Relaxed structures: AgBC4N4

In AgBC4N4, one N atom in 16 was replaced by P, As or Se. All runs used one cell of 40 atoms, in which the atoms and the lattice relaxed.

AgBC4N4 (P-43m), relaxed in r2SCAN+D3(BJ):
{"group": "P-43m", "cell": {"a": 5.721}, "sites": [["Ag", "1a", 0, 0, 0], ["B", "1b", 0.5, 0.5, 0.5], ["C", "4e", 0.3405, 0.3405, 0.3405], ["N", "4e", 0.2245, 0.2245, 0.2245]]}

AgBC4N4 (P-43m), relaxed in r2SCANh:
{"group": "P-43m", "cell": {"a": 5.752}, "sites": [["Ag", "1a", 0, 0, 0], ["B", "1b", 0.5, 0.5, 0.5], ["C", "4e", 0.3411, 0.3411, 0.3411], ["N", "4e", 0.2261, 0.2261, 0.2261]]}

P substituting for N in AgBC4N4 (P-43m), 1 in 16, relaxed in r2SCAN:
{"group": "R3m", "cell": {"a": 16.124, "c": 10.169}, "sites": [["Ag", "3a", 0, 0, 0.0163], ["Ag", "9b", 0.0139, 0.5069, 0.9936], ["B", "3a", 0, 0, 0.5529], ["B", "9b", 0.0081, 0.504, 0.4827], ["C", "3a", 0, 0, 0.3984], ["C", "9b", 0.0183, 0.5092, 0.3276], ["C", "9b", 0.1072, 0.0536, 0.6047], ["C", "9b", 0.1109, 0.2218, 0.8803], ["C", "18c", 0.1111, 0.3818, 0.8634], ["N", "9b", 0.0265, 0.5133, 0.2149], ["N", "9b", 0.0734, 0.1467, 0.9266], ["N", "9b", 0.1862, 0.0931, 0.6373], ["N", "18c", 0.0152, 0.2582, 0.2336], ["P", "3a", 0, 0, 0.2471]]}

P substituting for N in AgBC4N4 (P-43m), 1 in 16, relaxed in PBEsol:
{"group": "R3m", "cell": {"a": 16.075, "c": 10.085}, "sites": [["Ag", "3a", 0, 0, 0.9811], ["Ag", "9b", 0.0046, 0.5023, 0.0043], ["B", "3a", 0, 0, 0.5231], ["B", "9b", 0.1677, 0.3355, 0.8269], ["C", "3a", 0, 0, 0.3675], ["C", "9b", 0.1059, 0.553, 0.5423], ["C", "9b", 0.1072, 0.0536, 0.5755], ["C", "9b", 0.1676, 0.3353, 0.67], ["C", "18c", 0.114, 0.3881, 0.8818], ["N", "9b", 0.0008, 0.5004, 0.2219], ["N", "9b", 0.074, 0.148, 0.9093], ["N", "9b", 0.1866, 0.0933, 0.6097], ["N", "18c", 0.0182, 0.2578, 0.2573], ["P", "3a", 0, 0, 0.2142]]}

P substituting for N in AgBC4N4 (P-43m), 1 in 16, relaxed in r2SCAN+D3(BJ):
{"group": "R3m", "cell": {"a": 15.886, "c": 10.025}, "sites": [["Ag", "3a", 0, 0, 0.0426], ["Ag", "9b", 0.0196, 0.5098, 0.982], ["B", "3a", 0, 0, 0.5834], ["B", "9b", 0.0168, 0.5084, 0.4721], ["C", "3a", 0, 0, 0.4269], ["C", "9b", 0.036, 0.518, 0.3167], ["C", "9b", 0.1084, 0.2168, 0.8839], ["C", "9b", 0.1089, 0.0544, 0.6348], ["C", "18c", 0.1072, 0.3762, 0.8472], ["N", "9b", 0.0497, 0.5248, 0.2034], ["N", "9b", 0.0725, 0.145, 0.9426], ["N", "9b", 0.1895, 0.0947, 0.666], ["N", "18c", 0.0155, 0.2621, 0.2143], ["P", "3a", 0, 0, 0.2736]]}

P substituting for N in AgBC4N4 (P-43m), 1 in 16, relaxed in r2SCANh:
{"group": "R3m", "cell": {"a": 16.15, "c": 10.179}, "sites": [["Ag", "3a", 0, 0, 0.0148], ["Ag", "9b", 0.0133, 0.5066, 0.9937], ["B", "3a", 0, 0, 0.552], ["B", "9b", 0.008, 0.504, 0.4831], ["C", "3a", 0, 0, 0.3977], ["C", "9b", 0.0178, 0.5089, 0.3282], ["C", "9b", 0.107, 0.0535, 0.6037], ["C", "9b", 0.111, 0.2221, 0.8803], ["C", "18c", 0.1112, 0.3817, 0.8639], ["N", "9b", 0.0255, 0.5127, 0.2161], ["N", "9b", 0.0736, 0.1473, 0.9262], ["N", "9b", 0.1856, 0.0928, 0.6361], ["N", "18c", 0.0146, 0.2579, 0.2338], ["P", "3a", 0, 0, 0.2471]]}

P substituting for N in AgBC4N4 (P-43m), 1 in 16, relaxed in HSE06:
{"group": "R3m", "cell": {"a": 16.352, "c": 10.245}, "sites": [["Ag", "3a", 0, 0, 0.9831], ["Ag", "9b", 0.0048, 0.5024, 0.0021], ["B", "3a", 0, 0, 0.5255], ["B", "9b", 0.1667, 0.3335, 0.8262], ["C", "3a", 0, 0, 0.3721], ["C", "9b", 0.0011, 0.5005, 0.3381], ["C", "9b", 0.1055, 0.5528, 0.5439], ["C", "9b", 0.1056, 0.0528, 0.5775], ["C", "18c", 0.1141, 0.3861, 0.8788], ["N", "9b", 0.0034, 0.5017, 0.2263], ["N", "9b", 0.0756, 0.1511, 0.9128], ["N", "9b", 0.1828, 0.0914, 0.6115], ["N", "18c", 0.0144, 0.2564, 0.2515], ["P", "3a", 0, 0, 0.2225]]}

As substituting for N in AgBC4N4 (P-43m), 1 in 16, relaxed in r2SCAN:
{"group": "R3m", "cell": {"a": 16.305, "c": 10.175}, "sites": [["Ag", "3a", 0, 0, 0.9445], ["Ag", "9b", 0.0053, 0.5026, 0.0033], ["As", "3a", 0, 0, 0.2145], ["B", "3a", 0, 0, 0.5309], ["B", "9b", 0.1687, 0.3375, 0.8269], ["C", "3a", 0, 0, 0.3763], ["C", "9b", 0.1025, 0.5513, 0.542], ["C", "9b", 0.106, 0.053, 0.583], ["C", "9b", 0.1684, 0.3368, 0.6711], ["C", "18c", 0.1152, 0.3892, 0.8806], ["N", "9b", 0.0764, 0.1528, 0.9076], ["N", "9b", 0.1668, 0.3336, 0.5581], ["N", "9b", 0.184, 0.092, 0.6161], ["N", "18c", 0.0169, 0.2569, 0.2543]]}

As substituting for N in AgBC4N4 (P-43m), 1 in 16, relaxed in PBEsol:
{"group": "R3m", "cell": {"a": 16.134, "c": 10.097}, "sites": [["Ag", "3a", 0, 0, 0.9519], ["Ag", "9b", 0.0053, 0.5026, 0.004], ["As", "3a", 0, 0, 0.2119], ["B", "3a", 0, 0, 0.5312], ["B", "9b", 0.1688, 0.3375, 0.8264], ["C", "3a", 0, 0, 0.3755], ["C", "9b", 0.1034, 0.5517, 0.5418], ["C", "9b", 0.107, 0.0535, 0.5827], ["C", "9b", 0.1682, 0.3363, 0.6697], ["C", "18c", 0.115, 0.3899, 0.8809], ["N", "9b", 0.0011, 0.5006, 0.2218], ["N", "9b", 0.0753, 0.1505, 0.9075], ["N", "9b", 0.1866, 0.0933, 0.6149], ["N", "18c", 0.0187, 0.2572, 0.2562]]}

As substituting for N in AgBC4N4 (P-43m), 1 in 16, relaxed in r2SCAN+D3(BJ):
{"group": "R3m", "cell": {"a": 16.243, "c": 10.122}, "sites": [["Ag", "3a", 0, 0, 0.9452], ["Ag", "9b", 0.0056, 0.5028, 0.0027], ["As", "3a", 0, 0, 0.2141], ["B", "3a", 0, 0, 0.5318], ["B", "9b", 0.1687, 0.3373, 0.8267], ["C", "3a", 0, 0, 0.3766], ["C", "9b", 0.1027, 0.5513, 0.5427], ["C", "9b", 0.1061, 0.0531, 0.5841], ["C", "9b", 0.168, 0.3361, 0.6705], ["C", "18c", 0.115, 0.3892, 0.8802], ["N", "9b", 0.001, 0.5005, 0.2237], ["N", "9b", 0.0762, 0.1525, 0.9089], ["N", "9b", 0.1844, 0.0922, 0.6174], ["N", "18c", 0.0174, 0.2574, 0.2535]]}

As substituting for N in AgBC4N4 (P-43m), 1 in 16, relaxed in r2SCANh:
{"group": "R3m", "cell": {"a": 16.324, "c": 10.193}, "sites": [["Ag", "3a", 0, 0, 0.9445], ["Ag", "9b", 0.005, 0.5025, 0.0034], ["As", "3a", 0, 0, 0.2153], ["B", "3a", 0, 0, 0.5305], ["B", "9b", 0.1687, 0.3374, 0.8269], ["C", "3a", 0, 0, 0.3762], ["C", "9b", 0.1024, 0.5512, 0.542], ["C", "9b", 0.1057, 0.0529, 0.5827], ["C", "9b", 0.1684, 0.3368, 0.6716], ["C", "18c", 0.1153, 0.3891, 0.8805], ["N", "9b", 0.0767, 0.1533, 0.9076], ["N", "9b", 0.1669, 0.3338, 0.5591], ["N", "9b", 0.1833, 0.0916, 0.616], ["N", "18c", 0.0163, 0.2566, 0.2538]]}

As substituting for N in AgBC4N4 (P-43m), 1 in 16, relaxed in HSE06:
{"group": "R3m", "cell": {"a": 16.406, "c": 10.285}, "sites": [["Ag", "3a", 0, 0, 0.9463], ["Ag", "9b", 0.0039, 0.502, 0.0044], ["As", "3a", 0, 0, 0.2163], ["B", "3a", 0, 0, 0.5285], ["B", "9b", 0.1685, 0.3371, 0.8271], ["C", "3a", 0, 0, 0.3757], ["C", "9b", 0.1023, 0.5512, 0.5417], ["C", "9b", 0.1053, 0.0527, 0.5802], ["C", "9b", 0.1684, 0.3368, 0.673], ["C", "18c", 0.1154, 0.3886, 0.8806], ["N", "9b", 0.0769, 0.1539, 0.9072], ["N", "9b", 0.1672, 0.3343, 0.5616], ["N", "9b", 0.1824, 0.0912, 0.6134], ["N", "18c", 0.0151, 0.2559, 0.254]]}

Se substituting for N in AgBC4N4 (P-43m), 1 in 16, spin-polarized, relaxed in r2SCAN (doubtful):
{"group": "R3m", "cell": {"a": 16.232, "c": 10.138}, "sites": [["Ag", "3a", 0, 0, 0.8765], ["Ag", "9b", 0.169, 0.3379, 0.3515], ["B", "3a", 0, 0, 0.5004], ["B", "9b", 0.1734, 0.3469, 0.8388], ["C", "3a", 0, 0, 0.3467], ["C", "9b", 0.0978, 0.5489, 0.5311], ["C", "9b", 0.1062, 0.0531, 0.5548], ["C", "9b", 0.1801, 0.3603, 0.6835], ["C", "18c", 0.1166, 0.3929, 0.902], ["N", "9b", 0.0771, 0.1542, 0.877], ["N", "9b", 0.1823, 0.3645, 0.5701], ["N", "9b", 0.1841, 0.092, 0.5904], ["N", "18c", 0.0174, 0.258, 0.2821], ["Se", "3a", 0, 0, 0.1803]]}

Se substituting for N in AgBC4N4 (P-43m), 1 in 16, spin-polarized, relaxed in PBEsol:
{"group": "R3m", "cell": {"a": 16.162, "c": 10.082}, "sites": [["Ag", "3a", 0, 0, 0.9117], ["Ag", "9b", 0.0033, 0.5016, 0.0071], ["B", "3a", 0, 0, 0.5264], ["B", "9b", 0.1703, 0.3405, 0.8301], ["C", "3a", 0, 0, 0.3721], ["C", "9b", 0.1016, 0.5508, 0.5397], ["C", "9b", 0.107, 0.0535, 0.5787], ["C", "9b", 0.171, 0.342, 0.6731], ["C", "18c", 0.1158, 0.3915, 0.8865], ["N", "9b", 0.0756, 0.1513, 0.8992], ["N", "9b", 0.1695, 0.339, 0.5583], ["N", "9b", 0.1868, 0.0934, 0.6099], ["N", "18c", 0.019, 0.2572, 0.2629], ["Se", "3a", 0, 0, 0.2047]]}

Se substituting for N in AgBC4N4 (P-43m), 1 in 16, spin-polarized, relaxed in r2SCAN+D3(BJ):
{"group": "R3m", "cell": {"a": 15.997, "c": 10.016}, "sites": [["Ag", "3a", 0, 0, 0.8465], ["Ag", "9b", 0.1732, 0.3463, 0.3626], ["B", "3a", 0, 0, 0.4781], ["B", "9b", 0.1763, 0.3526, 0.8464], ["C", "3a", 0, 0, 0.3228], ["C", "9b", 0.0948, 0.5474, 0.5218], ["C", "9b", 0.1072, 0.0536, 0.5346], ["C", "9b", 0.1884, 0.3768, 0.692], ["C", "18c", 0.116, 0.3939, 0.9164], ["N", "9b", 0.0778, 0.1556, 0.8544], ["N", "9b", 0.1853, 0.0926, 0.574], ["N", "9b", 0.1933, 0.3865, 0.5779], ["N", "18c", 0.0182, 0.2617, 0.3015], ["Se", "3a", 0, 0, 0.1543]]}
